Crystal record: Mo2SnPb3 (Fmm2)

Mo2SnPb3 was derived from MoSn2 (I4/mcm) by replacing 75% of the Sn by Pb in an ordered pattern.

Method
The geometry is from r2SCAN (500 eV cutoff) under symmetry constraints. Values from the hybrid HSE06 and PBEsol follow a separate relaxation.

Computing times, on virtual CPUs of a shared AMD EPYC server
Method | k-points | One run
r2SCAN | 8×8×8 | 1.7 min on 1 CPU
PBEsol | 8×8×8 | 63 s on 1 CPU
r2SCAN+SOC | 8×8×8 | 1.7 min on 2 CPUs
HSE06 | 7×7×7 | 69 s on 6 CPUs
One run is the wall time to compute the 6-atom cell from scratch, at fixed geometry with those k-points, plus any analysis of its bands, orbitals and charges, which differs between methods.

HSE06 tends to make a metal's bands too wide and its moments too large, so a GGA is often nearer to measurement. The density of states is a broadened average over interpolated bands, and can be 20% or more from the value at the Fermi level itself.

Properties
Property | Method and value
Formation energy (eV/atom) | r2SCAN gives 0.299, HSE06 gives 0.301, PBEsol gives 0.269
Volume per atom (Å³) | r2SCAN gives 22.25, HSE06 gives 21.80, PBEsol gives 21.72
Bulk modulus (GPa) | HSE06 gives 117, PBEsol gives 113
Density of states within 0.4 eV of E_F (states/eV per atom) | r2SCAN gives 0.52, HSE06 gives 0.33, PBEsol gives 0.58
Shear modulus (GPa) | HSE06 gives 81, PBEsol gives 69
Debye temperature from elasticity (K) | HSE06 gives 308, PBEsol gives 286

It has no band gap in r2SCAN, and the states at the Fermi level are mainly Mo d. It has none in HSE06 either.

Stability
At 0 K, r2SCAN finds no imaginary vibration at the zone centre. In r2SCAN it is unstable against its elements.

Structure
data_Mo2SnPb3
_symmetry_space_group_name_H-M 'Fmm2'
_symmetry_Int_Tables_number 42
_cell_length_a 5.487
_cell_length_b 9.808
_cell_length_c 9.921
_cell_angle_alpha 90
_cell_angle_beta 90
_cell_angle_gamma 90
loop_
_atom_site_label
_atom_site_fract_x
_atom_site_fract_y
_atom_site_fract_z
Mo1 0.25 0.25 0.2474
Pb1 0 0 0.3473
Sn1 0 0 0.6591
Pb2 0 0.3431 0.4994